Relaxed structures from a DFT study of interstitial O in CdSe (P63mc)

They can include metastable forms and reference structures, such as a clean host or a free molecule. Learned potentials proposed many of the starting structures, and made any amorphous part.

A periodic cell (Cd24OSe24, charge -2), relaxed in r2SCAN+rVV10:
49
Lattice="8.6326 0 -7.0431 -4.3163 7.476 -7.0431 4.3163 7.476 7.0431" pbc="T T T"
O 4.298 7.458 -13.111
Cd 4.326 5.156 -10.613
Cd 2.317 8.688 -10.601
Cd 6.397 8.663 -10.58
Se 4.235 5.051 -7.919
Se 6.412 8.604 -7.895
Se 2.25 8.724 -7.91
Cd 8.583 9.849 -7.101
Cd 6.514 6.099 -7.039
Cd 2.019 6.213 -7.048
Cd 4.359 10.061 -7.038
Cd 8.618 2 -6.874
Cd -2.593 6.433 -6.874
Cd 6.842 13.925 -6.852
Se 4.444 2.504 -4.465
Se -0.035 9.9 -4.46
Se 8.613 10.085 -4.457
Se 2.195 6.183 -4.377
Se 6.548 6.287 -4.369
Se 4.282 9.999 -4.365
Se 8.685 2.688 -4.246
Se -1.98 6.15 -4.243
Se 6.308 13.644 -4.211
Cd 4.403 4.981 -3.547
Cd 2.135 8.698 -3.548
Cd 6.498 8.8 -3.54
Cd 0.117 4.892 -3.329
Cd 8.722 5.135 -3.331
Cd 4.18 12.444 -3.31
Se 2.312 1.318 -1.033
Se 10.605 8.795 -1.036
Se -0.047 12.251 -1.032
Se 4.378 5.019 -0.894
Se 2.136 8.613 -0.895
Se 6.378 8.752 -0.889
Se -0.009 4.688 -0.714
Se 8.842 5.117 -0.71
Se 4.046 12.566 -0.693
Cd 4.4 2.499 -0.067
Cd 8.543 10.028 -0.067
Cd 2.098 6.097 -0.046
Cd 6.57 6.238 -0.039
Cd 4.214 10.031 -0.042
Se 6.453 6.22 2.603
Se 2.183 6.302 2.587
Se 4.383 9.966 2.596
Cd 4.291 4.94 3.417
Cd 6.581 8.734 3.415
Cd 2.155 8.817 3.416

A periodic cell (Cd24OSe24), relaxed in r2SCAN+rVV10:
49
Lattice="8.6326 0 -7.0431 -4.3163 7.476 -7.0431 4.3163 7.476 7.0431" pbc="T T T"
Cd 2.169 8.728 -10.526
Se 6.397 8.735 -8.244
Se 2.157 8.725 -7.893
Se 4.245 4.962 -7.797
Cd 6.37 6.395 -7.107
Cd 4.383 9.927 -7.081
Cd 8.449 9.868 -7.092
Cd 8.387 2.723 -6.989
Cd 2.083 6.246 -6.993
Cd 6.448 13.71 -6.997
Cd 4.271 2.471 -6.93
O -2.209 7.949 -6.526
Se 8.586 2.544 -4.388
Se 6.49 6.246 -4.447
Se 2.164 6.257 -4.356
Se 4.336 9.94 -4.421
Se 8.59 9.925 -4.427
Se 0.045 9.977 -4.417
Se 6.47 13.709 -4.355
Se 4.279 2.472 -4.287
Se -2.194 5.941 -4.183
Cd -2.169 8.553 -4.197
Cd 4.351 5.013 -3.556
Cd 8.641 5.03 -3.493
Cd 2.182 8.742 -3.466
Cd 6.467 8.695 -3.478
Cd 10.773 8.766 -3.501
Cd -0.025 12.439 -3.499
Cd 4.341 12.404 -3.503
Cd 0.103 4.931 -3.433
Cd 8.504 12.344 -3.376
Se 4.342 5.147 -0.906
Se -0.097 12.393 -0.865
Se 4.303 12.41 -0.857
Se 2.121 1.739 -0.767
Se 8.609 4.986 -0.849
Se -0.048 5.159 -0.824
Se 6.452 8.747 -0.839
Se 10.729 8.727 -0.847
Se 2.113 8.773 -0.828
Cd 4.488 2.71 0.016
Cd 2.162 6.281 0.049
Cd 6.509 6.279 0.056
Cd 4.294 9.942 0.081
Cd 2.089 13.255 0.243
Se 6.484 6.18 2.706
Se 2.172 6.263 2.685
Se 4.369 9.922 2.731
Cd 6.487 8.607 3.645

A periodic cell (Cd24OSe24, charge +2, atomic moments summing to 1.4 μB), relaxed in r2SCAN+rVV10:
49
Lattice="8.6326 0 -7.0431 -4.3163 7.476 -7.0431 4.3163 7.476 7.0431" pbc="T T T"
Cd 4.308 4.981 -10.493
Cd 2.188 8.711 -10.511
Cd 6.488 8.699 -10.509
Se 4.274 4.983 -7.858
Se 2.228 8.658 -7.871
Se 6.483 8.658 -7.872
Cd 2.106 6.181 -6.951
Cd 6.478 6.164 -6.995
Cd 4.371 9.926 -6.961
Cd 8.608 9.926 -6.976
Cd 6.406 13.642 -6.983
Cd 8.367 2.381 -6.868
Cd 0.33 10.096 -6.843
Se 4.389 2.523 -4.393
Se 6.499 6.247 -4.359
Se 6.488 13.711 -4.351
Se 8.662 2.5 -4.294
Se -2.145 6.21 -4.289
Se 2.156 6.221 -4.322
Se 0.028 9.954 -4.287
Se 4.331 9.976 -4.327
Se 8.627 9.984 -4.346
Cd 4.348 5.013 -3.499
Cd 8.638 5.008 -3.459
Cd 6.492 8.724 -3.461
Cd 10.775 8.697 -3.527
Cd -0.017 12.466 -3.461
Cd 4.353 12.467 -3.468
Cd 0.025 4.972 -3.429
Cd 2.204 8.703 -3.44
Se 2.48 1.826 -1.266
Se 4.311 5.013 -0.852
Se 10.67 8.626 -0.887
Se -0.012 4.834 -0.795
Se 8.576 4.925 -0.823
Se 2.106 8.661 -0.812
Se 6.395 8.745 -0.815
Se -0.082 12.406 -0.834
Se 4.208 12.546 -0.832
O 1.414 0.803 -0.309
Cd 6.475 6.252 0.018
Cd 4.217 10.024 -0.027
Cd 8.591 9.969 -0.012
Cd 2.113 6.162 0.052
Cd 2.013 13.592 0.159
Se 4.241 10.007 2.621
Se 2.161 6.212 2.681
Se 6.473 6.176 2.677
Cd 6.456 8.727 3.086

A periodic cell (Cd24OSe24, charge -1, atomic moments summing to 0.8 μB), relaxed in r2SCAN+rVV10:
49
Lattice="8.6326 0 -7.0431 -4.3163 7.476 -7.0431 4.3163 7.476 7.0431" pbc="T T T"
O 4.295 7.378 -13.283
Cd 4.329 5.105 -10.569
Cd 2.213 8.694 -10.52
Cd 6.475 8.678 -10.52
Se 4.251 5.066 -7.898
Se 2.221 8.739 -7.865
Se 6.454 8.656 -7.863
Cd 8.598 9.94 -7.057
Cd 8.612 2.08 -7.007
Cd 6.512 6.138 -7.026
Cd 2.041 6.228 -7.017
Cd 4.363 10.035 -7.009
Cd -2.385 6.416 -6.914
Cd 6.647 13.875 -6.901
Se 4.417 2.521 -4.456
Se 2.173 6.198 -4.358
Se 6.542 6.257 -4.364
Se -0.014 9.963 -4.398
Se 4.3 9.975 -4.353
Se 8.615 10.064 -4.421
Se 8.668 2.502 -4.339
Se -2.015 6.174 -4.261
Se 6.349 13.662 -4.246
Cd 4.377 4.994 -3.534
Cd 2.142 8.704 -3.527
Cd 6.501 8.762 -3.52
Cd 8.693 4.995 -3.447
Cd 4.216 12.429 -3.359
Cd 0.09 4.898 -3.349
Se 2.325 1.331 -1.015
Se 10.596 8.773 -1.025
Se -0.027 12.399 -0.968
Se 4.359 5.038 -0.887
Se 2.115 8.665 -0.877
Se 6.391 8.744 -0.876
Se 8.773 5.046 -0.811
Se -0.009 4.755 -0.735
Se 4.137 12.518 -0.74
Cd 8.531 10.043 -0.055
Cd 4.396 2.552 -0.004
Cd 2.106 6.144 -0.043
Cd 6.563 6.236 -0.048
Cd 4.229 9.999 -0.01
Se 6.486 6.223 2.598
Se 2.158 6.255 2.596
Se 4.365 9.954 2.627
Cd 4.312 5.01 3.449
Cd 6.573 8.731 3.414
Cd 2.146 8.765 3.411

A periodic cell (Cd24OSe24, charge +1, atomic moments summing to 0.7 μB), relaxed in r2SCAN+rVV10:
49
Lattice="8.6326 0 -7.0431 -4.3163 7.476 -7.0431 4.3163 7.476 7.0431" pbc="T T T"
Cd 4.314 4.985 -10.484
Cd 2.186 8.707 -10.501
Cd 6.486 8.71 -10.517
Se 2.243 8.654 -7.864
Se 6.489 8.663 -7.876
Se 4.279 4.98 -7.848
Cd 2.102 6.175 -6.956
Cd 6.481 6.166 -7.004
Cd 4.377 9.919 -6.957
Cd 8.616 9.918 -6.981
Cd 6.391 13.638 -6.983
Cd 8.369 2.371 -6.872
Cd 0.318 10.075 -6.854
Se 4.391 2.526 -4.385
Se 6.504 6.255 -4.363
Se 6.493 13.711 -4.351
Se 8.653 2.505 -4.294
Se -2.141 6.212 -4.275
Se 2.159 6.223 -4.324
Se 0.025 9.966 -4.29
Se 4.327 9.986 -4.322
Se 8.623 9.989 -4.348
Cd 4.353 5.021 -3.507
Cd 8.637 5.013 -3.456
Cd 6.487 8.733 -3.466
Cd 10.775 8.708 -3.545
Cd -0.005 12.477 -3.464
Cd 4.347 12.48 -3.467
Cd 0.034 4.967 -3.427
Cd 2.196 8.709 -3.448
Se 2.485 1.786 -1.246
Se 4.313 5.001 -0.859
Se 10.678 8.62 -0.9
Se -0.008 4.829 -0.791
Se 8.567 4.923 -0.819
Se 2.113 8.651 -0.819
Se 6.413 8.748 -0.819
Se -0.09 12.405 -0.833
Se 4.201 12.551 -0.829
O 1.391 0.784 -0.286
Cd 6.457 6.253 0.014
Cd 4.219 10.017 -0.048
Cd 8.603 9.964 -0.001
Cd 2.12 6.154 0.052
Cd 1.999 13.583 0.172
Se 4.24 10.014 2.598
Se 2.163 6.213 2.684
Se 6.476 6.198 2.672
Cd 6.444 8.751 3.12

A periodic cell (Cd24OSe24, charge +1, atomic moments summing to 0.7 μB), relaxed in r2SCAN+rVV10:
49
Lattice="8.6326 0 -7.0431 -4.3163 7.476 -7.0431 4.3163 7.476 7.0431" pbc="T T T"
Cd 4.364 5.029 -10.6
Cd 2.228 8.755 -10.566
Se 4.294 5.013 -7.966
Se 2.122 8.706 -7.939
Se 6.436 8.718 -7.943
Cd 4.338 2.533 -7.082
Cd 6.443 6.224 -7.068
Cd 4.272 9.956 -7.089
Cd 2.163 6.231 -7.021
Cd 8.589 9.911 -7.018
Se 8.678 2.517 -4.453
Se -2.144 6.27 -4.478
Se -0.002 9.953 -4.466
Se 4.439 2.589 -4.442
Se 2.177 6.245 -4.388
Se 6.484 6.263 -4.424
Se 4.313 9.945 -4.444
Se 8.661 10.005 -4.392
Se 6.517 13.754 -4.418
Se 2.149 13.413 -3.775
Cd 2.199 1.523 -3.722
Cd -0.008 5.04 -3.556
Cd 6.51 8.752 -3.589
Cd 8.604 4.988 -3.531
Cd 4.345 5.053 -3.484
Cd -2.155 8.717 -3.533
Cd 2.153 8.736 -3.529
Cd 10.775 8.723 -3.479
Cd -0.333 12.325 -3.42
Cd 4.613 12.323 -3.417
Se 2.144 1.239 -1.054
Se -0.046 4.966 -0.915
Se 8.572 4.991 -0.87
Se 2.11 8.71 -0.9
Se 10.781 8.702 -0.861
Se 6.453 8.875 -0.949
Se 4.312 5.01 -0.832
Se -0.065 12.413 -0.812
Se 4.307 12.458 -0.812
Cd 6.455 6.387 -0.219
Cd 0.012 2.472 -0.06
Cd 4.275 2.475 -0.077
Cd 2.099 6.211 -0.06
Cd 2.112 13.732 -0.077
Cd 10.728 6.216 -0.008
Cd 4.239 9.949 -0.002
O 6.515 7.107 1.938
Se 2.093 6.273 2.594
Se 4.239 10.014 2.629

A periodic cell (Cd24OSe24, charge +1, atomic moments summing to 0.7 μB), relaxed in r2SCAN+rVV10:
49
Lattice="8.6326 0 -7.0431 -4.3163 7.476 -7.0431 4.3163 7.476 7.0431" pbc="T T T"
Cd 4.325 5.409 -10.449
Se 6.357 8.626 -7.964
Se 4.252 4.942 -7.905
Se 2.094 8.681 -7.925
Cd 6.437 6.147 -7.053
Cd 2.074 6.193 -7.052
Cd 4.237 9.941 -7.076
Cd 8.623 2.458 -7.001
Cd -0.055 9.925 -7.037
Cd 6.402 13.619 -6.993
Se 8.79 10.501 -4.818
Se 4.217 2.501 -4.462
Se 8.594 2.447 -4.373
Se 2.135 6.188 -4.418
Se 6.469 6.166 -4.421
Se -2.093 6.306 -4.446
Se 0.069 9.981 -4.391
Se 4.455 9.966 -4.43
Se 6.381 13.75 -4.363
Cd 2.269 8.7 -3.647
Cd -2.119 8.788 -3.563
O 8.564 9.23 -3.636
Cd 6.355 1.313 -3.53
Cd 8.612 4.93 -3.517
Cd -0.02 4.952 -3.526
Cd 4.291 4.958 -3.543
Cd 4.274 12.421 -3.472
Cd 6.378 8.528 -3.348
Cd 10.788 8.479 -3.341
Se 2.192 8.611 -0.996
Se 2.111 1.233 -0.918
Se -0.053 4.922 -0.89
Se 4.287 4.922 -0.906
Se 8.571 4.952 -0.881
Se -0.06 12.416 -0.857
Se 6.369 8.654 -0.767
Se 10.763 8.658 -0.759
Se 4.24 12.399 -0.846
Cd -0.034 9.805 -0.453
Cd 2.12 6.146 -0.069
Cd 8.558 9.901 -0.087
Cd 6.408 6.136 0.05
Cd 2.104 13.71 -0.048
Cd 4.211 9.932 0.059
Se 2.118 6.144 2.581
Se 6.458 6.219 2.682
Se 4.127 9.921 2.692
Cd 4.304 4.993 3.524
Cd 6.386 8.742 3.478

A periodic cell (Cd24OSe24), relaxed in r2SCAN+rVV10:
49
Lattice="8.6326 0 -7.0431 -4.3163 7.476 -7.0431 4.3163 7.476 7.0431" pbc="T T T"
Cd 4.392 5.041 -10.531
Cd 2.221 8.751 -10.547
Se 4.272 4.976 -7.89
Se 2.165 8.687 -7.896
Se 6.483 8.729 -7.896
Cd 6.413 6.236 -7.075
Cd 8.619 2.422 -7.018
Cd 2.109 6.198 -7.012
Cd 4.313 9.893 -6.967
Cd 6.492 13.669 -7.011
Cd 4.345 2.508 -6.949
Cd 0.012 9.782 -6.895
Se 6.729 6.37 -4.46
Se 8.707 2.498 -4.375
Se 2.257 6.241 -4.376
Se 8.724 10.038 -4.381
Se 6.53 13.732 -4.367
Se 4.403 2.581 -4.32
Se -2.053 6.237 -4.343
Se 0.097 9.959 -4.283
Se 4.376 9.981 -4.334
Cd 4.571 5.156 -3.68
Cd 2.254 1.271 -3.488
Cd 0.129 4.994 -3.451
Cd 8.729 4.968 -3.467
Cd -2.093 8.729 -3.489
Cd 6.582 8.813 -3.463
Cd 0.113 12.487 -3.517
Cd 4.347 12.499 -3.528
Cd 2.256 8.694 -3.432
O 4.979 5.606 -1.493
Se 3.564 4.539 -0.993
Se 0.007 12.43 -0.868
Se 4.298 12.418 -0.878
Se 2.131 1.145 -0.843
Se -0.111 4.92 -0.831
Se 8.675 4.901 -0.835
Se 2.175 8.658 -0.794
Se 10.761 8.687 -0.824
Se 6.525 8.768 -0.838
Cd 6.553 6.237 -0.102
Cd 0.02 9.95 0.019
Cd 4.331 9.931 0.035
Cd 2.15 13.627 0.064
Cd 1.958 6.235 0.205
Se 6.527 6.267 2.558
Se 4.407 9.993 2.681
Se 2.24 6.285 2.795
Cd 2.235 8.808 3.583

A periodic cell (Cd24OSe24), relaxed in r2SCAN+rVV10:
49
Lattice="8.6326 0 -7.0431 -4.3163 7.476 -7.0431 4.3163 7.476 7.0431" pbc="T T T"
Se 1.564 8.502 -8.127
Se 4.341 4.922 -7.979
Se 6.564 8.696 -7.938
O 3.007 8.312 -7.059
Cd 6.402 13.581 -7.079
Cd 8.547 2.42 -7.045
Cd 6.416 6.237 -7.046
Cd 2.26 6.055 -6.891
Cd 4.463 9.921 -6.948
Se 4.304 2.511 -4.406
Se 8.711 2.491 -4.396
Se -2.131 6.235 -4.407
Se 6.489 6.233 -4.403
Se 0.066 9.987 -4.393
Se 8.664 9.956 -4.409
Se 6.501 13.734 -4.447
Se 2.147 6.182 -4.293
Se 4.438 10.049 -4.316
Cd 2.279 8.729 -3.658
Cd 6.526 1.304 -3.63
Cd 8.643 12.469 -3.587
Cd 2.156 1.253 -3.519
Cd -0.032 4.944 -3.467
Cd 4.354 4.987 -3.499
Cd 8.655 4.989 -3.549
Cd -2.077 8.713 -3.525
Cd 6.537 8.7 -3.474
Cd 0.041 12.477 -3.508
Cd 4.41 12.534 -3.398
Se 2.173 8.685 -0.972
Se 2.082 1.223 -0.878
Se 8.553 4.849 -0.906
Se 4.279 5.061 -0.861
Se 10.726 8.62 -0.859
Se -0.002 12.445 -0.868
Se -0.054 4.928 -0.829
Se 6.481 8.647 -0.839
Se 4.345 12.392 -0.778
Cd 2.076 6.246 -0.008
Cd 0.083 9.948 -0.011
Cd 4.3 9.88 -0.007
Cd 8.61 9.936 -0.007
Cd 2.18 13.686 -0.011
Cd 4.132 2.63 0.056
Cd 6.484 6.167 0.066
Se 2.186 6.227 2.643
Se 4.315 9.952 2.644
Se 6.544 6.224 2.702
Cd 2.175 8.715 3.544

A periodic cell (Cd24OSe24, charge -1, atomic moments summing to 0.8 μB), relaxed in r2SCAN+rVV10:
49
Lattice="8.6326 0 -7.0431 -4.3163 7.476 -7.0431 4.3163 7.476 7.0431" pbc="T T T"
Cd 4.37 4.971 -10.55
Se 4.379 4.993 -7.895
Se 2.225 8.776 -7.945
Se 6.623 8.76 -7.898
Cd 2.246 6.292 -7.064
Cd -0.059 9.845 -7.109
Cd 4.431 9.978 -7.115
Cd 6.524 6.267 -7.042
Se 0.017 10.016 -4.464
Se 4.364 9.992 -4.468
Se 6.583 13.763 -4.479
Se 4.346 2.467 -4.378
Se 8.717 2.53 -4.405
Se -2.101 6.228 -4.363
Se 2.171 6.243 -4.417
Se 6.489 6.242 -4.387
Se 8.516 9.945 -4.301
Cd 4.328 4.975 -3.555
Cd 8.692 5.037 -3.553
Cd 2.187 8.777 -3.641
Cd 4.433 12.498 -3.634
Cd 6.557 1.282 -3.548
Cd 0.038 4.949 -3.494
Cd -2.083 8.733 -3.5
Cd 2.262 1.163 -3.352
Cd 6.41 8.7 -3.392
Se 2.147 8.597 -1.014
Se -0.19 12.517 -1.017
Se 4.513 12.521 -1.023
Se 4.296 4.894 -0.903
Se 8.58 5.013 -0.908
Se 10.747 8.817 -0.925
Se 0.001 4.902 -0.843
Se 6.331 8.758 -0.772
Se 2.163 0.948 -0.742
Cd 10.707 6.337 -0.08
Cd 0.068 2.371 -0.025
Cd 2.158 6.154 -0.014
Cd 6.405 6.233 -0.034
Cd 8.553 9.956 0.008
Cd 0.182 10.101 0.077
Cd 4.122 10.094 0.072
Cd 2.16 13.156 0.055
O 2.169 10.967 0.685
Se 6.537 6.222 2.6
Se 2.17 6.354 2.607
Se 4.507 9.93 2.74
Cd 4.325 5.05 3.424
Cd 2.199 8.904 3.432

A periodic cell (Cd24OSe24, charge -1, atomic moments summing to 0.8 μB), relaxed in r2SCAN+rVV10:
49
Lattice="8.6326 0 -7.0431 -4.3163 7.476 -7.0431 4.3163 7.476 7.0431" pbc="T T T"
Cd 4.276 5.007 -10.558
Se 2.179 8.699 -7.986
Se 4.399 4.971 -7.926
Se 6.425 8.707 -7.913
Cd 2.191 6.196 -7.218
Cd 4.277 10.006 -7.097
Cd 6.537 6.232 -6.997
Cd 8.436 10.084 -6.913
Cd 0.049 9.737 -6.833
Se 1.986 6.179 -4.605
Se 4.301 9.974 -4.455
Se 8.665 2.509 -4.414
Se 4.313 2.631 -4.397
Se -2.222 6.228 -4.44
Se 6.508 6.214 -4.367
Se 6.436 13.76 -4.376
Se 8.554 9.964 -4.28
Se 0.096 9.892 -4.222
Cd 6.449 1.344 -3.584
Cd 8.741 5.036 -3.585
Cd 10.747 8.616 -3.578
Cd 4.289 12.443 -3.552
Cd 2.244 1.311 -3.47
Cd -0.07 4.987 -3.511
Cd -2.138 8.708 -3.518
Cd 6.381 8.682 -3.469
Cd 4.312 5.098 -3.365
Cd 2.286 8.66 -3.322
O 3.239 6.854 -2.538
Se 0.075 5.036 -0.875
Se 8.682 5.021 -0.922
Se 10.77 8.781 -0.889
Se 4.307 12.43 -0.913
Se -0.077 12.506 -0.932
Se 2.177 1.221 -0.825
Se 6.407 8.68 -0.823
Se 4.481 4.712 -0.659
Se 2.037 9.003 -0.635
Cd 2.385 6.355 -0.473
Cd 0.014 2.534 -0.031
Cd 10.784 6.312 0.024
Cd 8.568 9.96 -0.001
Cd 2.123 13.645 -0.049
Cd 6.502 6.178 0.051
Cd 4.32 10.002 0.135
Se 2.186 6.224 2.402
Se 6.478 6.281 2.699
Se 4.311 9.93 2.773
Cd 4.263 4.992 3.43

A periodic cell (Cd24OSe24, charge -2), relaxed in r2SCAN+rVV10:
49
Lattice="8.6326 0 -7.0431 -4.3163 7.476 -7.0431 4.3163 7.476 7.0431" pbc="T T T"
Se 2.083 8.694 -7.976
Se 6.516 8.756 -7.966
Se 4.515 5.295 -7.745
Cd 8.486 2.45 -7.093
Cd 4.292 9.89 -7.115
Cd 2.181 6.213 -6.983
Cd -0.08 9.893 -7.021
Cd -2.247 6.214 -6.938
Cd 6.686 6.372 -6.816
Se 4.311 2.558 -4.634
Se 8.895 9.871 -4.586
Se 4.309 9.883 -4.497
Se 6.569 13.816 -4.462
Se 8.643 2.518 -4.428
Se -0.008 9.939 -4.372
Se -2.265 6.118 -4.301
Se 2.203 6.188 -4.32
Se 6.581 6.407 -4.206
Cd 6.396 1.338 -3.605
Cd -2.183 8.637 -3.57
Cd 4.454 4.946 -3.54
Cd -0.015 4.997 -3.515
Cd 8.708 5.018 -3.545
Cd 2.191 8.706 -3.548
Cd 0.202 12.475 -3.545
Cd 6.614 9.03 -3.364
Cd 8.45 12.23 -3.341
Cd 5.023 12.079 -3.159
O 6.843 11 -2.362
Se 2.071 1.208 -0.873
Se 4.369 4.895 -0.858
Se 8.649 4.92 -0.899
Se 2.199 8.712 -0.908
Se 10.538 8.842 -0.892
Se -0.076 12.534 -0.909
Se 0.04 4.983 -0.84
Se 6.287 8.359 -0.712
Se 4.264 12.451 -0.643
Cd 8.112 10.24 -0.545
Cd 0.043 10.023 -0.126
Cd 2.235 6.211 -0.03
Cd 10.698 6.334 -0.032
Cd 4.348 9.914 0.117
Cd 6.531 5.977 0.31
Se 2.304 6.172 2.627
Se 4.475 9.929 2.767
Se 6.842 6.025 2.902
Cd 6.685 8.605 3.482
Cd 2.306 8.658 3.543

A periodic cell (Cd24OSe24), relaxed in r2SCAN+rVV10:
49
Lattice="8.6326 0 -7.0431 -4.3163 7.476 -7.0431 4.3163 7.476 7.0431" pbc="T T T"
Cd 4.481 5.292 -10.494
Cd 6.499 8.85 -10.47
Se 4.32 5.01 -7.891
Se 2.1 8.692 -7.921
Se 6.441 8.723 -7.829
Cd 8.595 2.461 -7.01
Cd -2.152 6.239 -7.026
Cd 2.148 6.216 -6.99
Cd 6.471 6.214 -6.986
Cd -0.051 9.918 -6.998
Cd 4.239 9.93 -7.009
Cd 8.595 9.961 -7.015
Cd 6.457 13.668 -6.999
Se 4.35 2.514 -4.53
Se 8.634 2.513 -4.361
Se 6.519 6.185 -4.354
Se -1.973 6.406 -4.391
Se 0.005 10.045 -4.361
Se 4.229 9.953 -4.377
Se 9.091 10.284 -4.416
Se 6.535 13.732 -4.362
Se 2.23 6.255 -4.348
Cd 2.269 1.256 -3.538
Cd 6.444 1.29 -3.53
Cd 4.352 4.928 -3.496
Cd 0.076 5.023 -3.461
Cd 8.693 4.991 -3.461
Cd 2.095 8.739 -3.461
Cd 0.1 12.524 -3.466
O 7.626 10.133 -3.404
Cd 4.482 12.385 -3.429
Cd 6.198 8.552 -3.346
Se 2.122 1.242 -0.885
Se 4.303 4.928 -0.849
Se 8.623 4.949 -0.824
Se -0.018 4.961 -0.823
Se 2.114 8.689 -0.818
Se 10.747 8.69 -0.827
Se 4.32 12.418 -0.8
Se 0.003 12.464 -0.831
Se 6.344 8.578 -0.717
Cd 8.514 9.939 -0.198
Cd 2.157 6.184 0.03
Cd 6.45 6.099 0.139
Cd 4.256 9.935 0.092
Se 2.218 6.212 2.678
Se 4.406 10.006 2.72
Se 6.615 6.207 2.756
Cd 2.322 8.662 3.6

A periodic cell (Cd24OSe24, charge -1, atomic moments summing to 0.8 μB), relaxed in r2SCAN+rVV10:
49
Lattice="8.6326 0 -7.0431 -4.3163 7.476 -7.0431 4.3163 7.476 7.0431" pbc="T T T"
Cd 4.264 4.944 -10.452
Se 2.065 8.721 -7.966
Se 6.468 8.72 -7.941
Se 4.454 5.26 -7.784
Cd 8.54 2.45 -7.057
Cd 4.264 9.902 -7.097
Cd 8.576 10.041 -7.132
Cd -0.088 9.924 -7.007
Cd 2.173 6.27 -6.948
Cd 6.646 6.314 -6.838
Se 4.285 2.568 -4.638
Se 4.286 9.849 -4.469
Se 8.798 9.922 -4.5
Se 6.58 13.848 -4.451
Se 8.64 2.5 -4.4
Se -2.158 6.154 -4.381
Se -0.018 9.966 -4.361
Se 2.202 6.23 -4.3
Se 6.57 6.302 -4.227
Cd 6.368 1.377 -3.588
Cd 4.401 4.935 -3.509
Cd 0.029 4.972 -3.498
Cd 8.734 4.984 -3.508
Cd -2.172 8.654 -3.548
Cd 2.14 8.731 -3.469
Cd 0.193 12.495 -3.541
Cd 6.524 8.847 -3.397
Cd 5.044 12.07 -3.274
O 7.047 10.898 -2.595
Se 2.092 1.212 -0.893
Se 8.635 4.929 -0.869
Se 10.601 8.817 -0.854
Se -0.048 12.534 -0.893
Se 4.352 4.932 -0.838
Se 0.029 4.969 -0.837
Se 2.123 8.733 -0.823
Se 6.305 8.434 -0.725
Se 4.365 12.401 -0.743
Cd 8.25 10.176 -0.519
Cd 2.203 6.21 -0.002
Cd 10.714 6.298 -0.025
Cd 2.155 13.677 0.008
Cd 4.307 9.902 0.13
Cd 6.512 6.025 0.295
Se 2.284 6.196 2.653
Se 4.424 9.915 2.764
Se 6.829 6.04 2.882
Cd 6.654 8.611 3.465
Cd 2.265 8.664 3.587

A periodic cell (Cd48OSe48, charge -2), relaxed in r2SCAN+rVV10:
97
Lattice="0 0 14.0861 12.9489 7.476 0 0 14.9521 0" pbc="T T T"
Cd 2.212 6.274 0.034
Cd 6.503 13.705 0.038
Cd 8.622 17.392 0.033
Cd 4.206 2.446 0.055
Cd 4.333 9.95 0.053
Cd 2.083 13.77 0.06
Cd 12.941 17.584 0.057
Cd 6.482 6 0.185
Cd 11.018 13.848 0.179
Se 8.614 10.022 2.348
Se 0.013 2.517 2.647
Se 4.303 2.519 2.709
Se 2.192 6.248 2.693
Se 10.819 6.263 2.655
Se 0.007 10.035 2.713
Se 4.315 9.977 2.715
Se 2.168 13.753 2.708
Se 6.505 13.756 2.703
Se 8.666 17.463 2.693
Se 6.509 6.21 2.799
Se 10.871 13.754 2.796
Cd 10.702 8.812 3.4
Cd 8.666 12.405 3.434
Cd 6.578 8.799 3.457
Cd 4.345 12.488 3.522
Cd 2.144 1.276 3.615
Cd 0.063 4.974 3.611
Cd 4.325 5.001 3.638
Cd 2.151 8.744 3.574
Cd 0.025 12.53 3.619
Cd 6.488 16.244 3.571
Cd 10.819 16.25 3.64
Cd 8.704 19.949 3.606
Se 6.504 8.738 6.114
Se 10.855 8.714 6.053
Se 8.663 12.472 6.095
Se 2.148 8.72 6.214
Se 4.319 12.485 6.166
Se 6.492 16.238 6.211
Se 0.026 4.982 6.257
Se 4.352 5.01 6.281
Se 0.06 12.492 6.265
Se 2.184 16.177 6.262
Se 10.81 16.199 6.283
Se 8.672 19.952 6.256
Cd 8.698 9.968 6.943
Cd 4.348 9.986 7.018
Cd 6.503 13.699 7.018
Cd 4.33 2.502 7.141
Cd 6.523 6.295 7.148
Cd 10.83 6.283 7.103
Cd 12.945 9.948 7.103
Cd 0.023 9.994 7.144
Cd 10.776 13.674 7.145
Cd 8.646 17.456 7.146
Cd 2.178 6.245 7.15
Cd 2.224 13.7 7.265
Se 8.868 9.868 9.518
Se 4.252 9.888 9.63
Se 6.522 13.829 9.63
Se 0.11 2.456 9.742
Se 10.895 21.128 9.743
Se 4.325 2.562 9.778
Se 2.157 6.209 9.788
Se 6.528 6.422 9.781
Se 10.674 13.599 9.779
Se 12.917 17.435 9.78
Se 8.666 17.493 9.785
Se 2.47 13.553 9.871
Cd 4.421 5.084 10.611
Cd 8.631 5.069 10.591
Cd 2.14 8.719 10.623
Cd 10.909 8.668 10.616
Cd 0.184 12.492 10.582
Cd 12.897 12.451 10.582
Cd 2.24 16.063 10.576
Cd 10.776 16.095 10.6
Cd 6.486 16.247 10.613
Cd 6.577 9.062 10.702
Cd 8.411 12.249 10.719
Cd 4.979 12.091 10.928
O 6.814 11.04 11.715
Se 2.034 1.28 13.236
Se 0.066 5.01 13.244
Se 10.538 8.876 13.221
Se 8.654 19.89 13.25
Se 12.879 20.051 13.239
Se 4.296 4.922 13.264
Se 6.27 8.404 13.335
Se 2.105 8.777 13.278
Se 6.41 16.227 13.27
Se 10.843 16.276 13.256
Se 4.26 12.497 13.439
Se 8.829 12.808 13.354
Cd 8.09 10.291 13.514
Cd 10.705 6.385 14.08
Cd 12.775 9.987 14.069
